Relaxed structures: Ti3HfCN3

One point defect at a time was put into Ti3HfCN3: C vacancy; N vacancy (next to 1 Hf and 5 Ti); C interstitial. The perfect cell has 32 atoms. Its lattice was held, and the atoms relaxed.

A neutral C vacancy in Ti3HfCN3 (Amm2), 32-atom cell, relaxed in r2SCAN:
{"group": "Amm2", "cell": {"a": 8.674, "b": 6.152, "c": 12.292}, "sites": [["C", "2a", 0, 0, 0.121], ["C", "2b", 0.5, 0, 0.3711], ["C", "2b", 0.5, 0, 0.8705], ["Hf", "4d", 0, 0.2475, 0.2521], ["Hf", "4e", 0.5, 0.248, 0.9998], ["N", "2a", 0, 0, 0.3784], ["N", "2a", 0, 0, 0.88], ["N", "2b", 0.5, 0, 0.1287], ["N", "2b", 0.5, 0, 0.6293], ["N", "8f", 0.2455, 0.247, 0.5009], ["N", "8f", 0.2541, 0.2499, 0.7495], ["Ti", "4c", 0.2403, 0, 0.124], ["Ti", "4c", 0.2525, 0, 0.8757], ["Ti", "4c", 0.2541, 0, 0.3724], ["Ti", "4c", 0.2623, 0, 0.6279], ["Ti", "4d", 0, 0.2384, 0.9965], ["Ti", "4e", 0.5, 0.2483, 0.2511]]}

A neutral C vacancy in Ti3HfCN3 (Amm2), 32-atom cell, relaxed in PBEsol:
{"group": "Amm2", "cell": {"a": 8.615, "b": 6.113, "c": 12.205}, "sites": [["C", "2a", 0, 0, 0.1206], ["C", "2b", 0.5, 0, 0.3706], ["C", "2b", 0.5, 0, 0.8701], ["Hf", "4d", 0, 0.2476, 0.2522], ["Hf", "4e", 0.5, 0.2482, 0.9998], ["N", "2a", 0, 0, 0.3787], ["N", "2a", 0, 0, 0.8804], ["N", "2b", 0.5, 0, 0.1293], ["N", "2b", 0.5, 0, 0.6297], ["N", "8f", 0.2449, 0.2469, 0.501], ["N", "8f", 0.2544, 0.2498, 0.7494], ["Ti", "4c", 0.2417, 0, 0.1242], ["Ti", "4c", 0.2518, 0, 0.8756], ["Ti", "4c", 0.2531, 0, 0.3729], ["Ti", "4c", 0.2632, 0, 0.6277], ["Ti", "4d", 0, 0.2389, 0.9962], ["Ti", "4e", 0.5, 0.2485, 0.2507]]}

A neutral N vacancy (next to 1 Hf and 5 Ti) in Ti3HfCN3 (Amm2), 32-atom cell, relaxed in r2SCAN:
31
Lattice="6.1518 0 0 3.0759 0 -6.1459 0 8.6742 0" pbc="T T T"
Hf 3.076 0.008 -6.137
N 3.076 2.202 -6.135
N 3.076 6.466 -6.129
N 4.618 4.335 -4.658
N 7.686 4.335 -4.658
Ti 4.684 6.516 -4.679
Ti 7.619 6.516 -4.679
Ti 4.64 2.135 -4.612
Ti 7.664 2.135 -4.612
C 4.609 8.665 -4.544
C 7.694 8.665 -4.544
Ti 3.076 0.136 -3.067
N 3.076 2.145 -3.071
N 6.152 2.14 -3.069
Hf 3.076 4.267 -3.092
Hf 6.152 4.364 -3.078
N 6.152 6.539 -3.072
Ti 6.152 8.636 -3.093
N 1.542 8.668 -1.589
N 4.61 8.668 -1.589
Ti 1.515 2.209 -1.522
Ti 4.637 2.209 -1.522
C 1.539 4.339 -1.491
C 4.612 4.339 -1.491
Ti 1.469 6.474 -1.461
Ti 4.683 6.474 -1.461
Hf 3.076 0.007 -0.009
N 3.076 2.201 -0.005
Ti 3.076 4.327 -0.014
Ti 6.152 4.325 -0.024
N 3.076 6.471 -0.015

A neutral N vacancy (next to 1 Hf and 5 Ti) in Ti3HfCN3 (Amm2), 32-atom cell, relaxed in PBEsol:
31
Lattice="6.1128 0 0 3.0564 0 -6.1024 0 8.6146 0" pbc="T T T"
Hf 3.056 0.008 -6.096
N 3.056 2.192 -6.094
N 3.056 6.418 -6.082
Ti 4.658 6.467 -4.651
Ti 7.568 6.467 -4.651
Ti 4.61 2.128 -4.582
Ti 7.616 2.128 -4.582
N 4.587 4.307 -4.629
N 7.638 4.307 -4.629
C 4.58 8.605 -4.508
C 7.646 8.605 -4.508
Hf 3.056 4.237 -3.069
Hf 6.113 4.331 -3.056
N 6.113 6.497 -3.05
Ti 6.113 8.58 -3.066
Ti 3.056 0.137 -3.043
N 3.056 2.129 -3.05
N 6.113 2.12 -3.048
N 1.533 8.608 -1.586
N 4.58 8.608 -1.586
Ti 1.506 2.185 -1.51
Ti 4.607 2.185 -1.51
C 1.53 4.31 -1.476
C 4.583 4.31 -1.476
Ti 1.456 6.435 -1.448
Ti 4.657 6.435 -1.448
Hf 3.056 0.007 -0.012
N 3.056 2.19 -0.003
Ti 3.056 4.298 -0.009
Ti 6.113 4.295 -0.015
N 3.056 6.424 -0.019

A neutral C interstitial in Ti3HfCN3 (Amm2), 32-atom cell, relaxed in r2SCAN:
33
Lattice="6.1518 0 0 3.0759 0 -6.1459 0 8.6742 0" pbc="T T T"
N 3.116 2.229 -6.081
Ti 3.116 4.419 -6.13
N 3.12 6.501 -6.139
N 6.198 6.496 -6.137
Hf 3.126 8.665 -6.139
Ti 7.677 2.177 -4.807
N 7.723 4.385 -4.661
Ti 4.779 2.124 -4.58
N 4.672 4.396 -4.644
Ti 4.648 6.569 -4.58
Ti 7.738 6.565 -4.609
C 4.679 8.667 -4.564
C 7.719 8.669 -4.585
Ti 3.102 0.05 -3.097
N 2.214 2.139 -3.053
C 3.519 2.135 -3.053
N 6.078 2.175 -3.059
Hf 3.11 4.331 -3.066
Hf 6.192 4.396 -3.072
N 3.132 6.549 -3.067
N 6.203 6.565 -3.066
Ti 6.187 8.639 -3.083
N 1.566 8.663 -1.568
N 4.683 8.655 -1.581
Ti 4.786 2.25 -1.529
C 1.573 4.394 -1.45
C 4.671 4.386 -1.472
Ti 1.587 6.481 -1.513
Ti 4.652 6.495 -1.542
Ti 1.526 2.299 -1.302
N 3.111 2.23 -0.034
Ti 3.123 4.41 -0.016
Hf 3.123 8.662 -0.034

A neutral C interstitial in Ti3HfCN3 (Amm2), 32-atom cell, relaxed in PBEsol:
33
Lattice="6.1128 0 0 3.0564 0 -6.1024 0 8.6146 0" pbc="T T T"
Ti 3.093 4.384 -6.08
N 6.156 6.448 -6.095
N 3.099 6.454 -6.094
Hf 3.102 8.611 -6.094
N 3.094 2.219 -6.022
Ti 7.607 2.174 -4.772
Ti 4.756 2.132 -4.575
N 4.641 4.363 -4.618
N 7.67 4.353 -4.632
Ti 4.621 6.518 -4.553
Ti 7.685 6.515 -4.576
C 4.647 8.612 -4.526
C 7.668 8.611 -4.544
Ti 3.09 0.037 -3.069
Ti 6.149 8.594 -3.057
N 2.226 2.105 -3.034
C 3.524 2.114 -3.03
N 6.067 2.155 -3.039
Hf 3.09 4.298 -3.045
Hf 6.153 4.36 -3.05
N 3.11 6.506 -3.045
N 6.161 6.525 -3.044
N 1.552 8.608 -1.567
N 4.651 8.6 -1.577
Ti 4.762 2.23 -1.492
C 4.639 4.356 -1.456
Ti 1.573 6.444 -1.505
Ti 4.622 6.454 -1.527
C 1.56 4.361 -1.439
Ti 1.494 2.269 -1.301
N 3.089 2.22 -0.05
Ti 3.098 4.375 -0.011
Hf 3.099 8.608 -0.035
